Relaxed structures: Co2MnGa

In Co2MnGa, every Mn atom was replaced by Be or Re. Each began in the structure of Co2MnGa, and the atoms and the lattice relaxed within its symmetry.

Co2BeGa (Fm-3m), relaxed in PBEsol (VASP):
{"group": "Fm-3m", "cell": {"a": 5.442}, "sites": [["Be", "4b", 0, 0, 0.5], ["Co", "8c", 0.25, 0.25, 0.25], ["Ga", "4a", 0, 0, 0]]}

Co2BeGa (Fm-3m), relaxed in LDA (GPAW):
{"group": "Fm-3m", "cell": {"a": 5.41}, "sites": [["Be", "4b", 0, 0, 0.5], ["Co", "8c", 0.25, 0.25, 0.25], ["Ga", "4a", 0, 0, 0]]}

Co2ReGa (Fm-3m), spin-polarized, unstable to distortion according to a learned potential, relaxed in LDA (GPAW) (doubtful):
{"group": "Fm-3m", "cell": {"a": 5.745}, "sites": [["Co", "8c", 0.25, 0.25, 0.25], ["Ga", "4a", 0, 0, 0], ["Re", "4b", 0, 0, 0.5]]}

Co2BeGa (Fm-3m), held on the lattice of Co2MnGa, spin-polarized, relaxed in PBEsol (VASP):
{"group": "Fm-3m", "cell": {"a": 5.633}, "sites": [["Be", "4b", 0, 0, 0.5], ["Co", "8c", 0.25, 0.25, 0.25], ["Ga", "4a", 0, 0, 0]]}

Co2BeGa (Fm-3m), held on the lattice of Co2MnGa, spin-polarized, relaxed in LDA (GPAW):
{"group": "Fm-3m", "cell": {"a": 5.59}, "sites": [["Be", "4b", 0, 0, 0.5], ["Co", "8c", 0.25, 0.25, 0.25], ["Ga", "4a", 0, 0, 0]]}
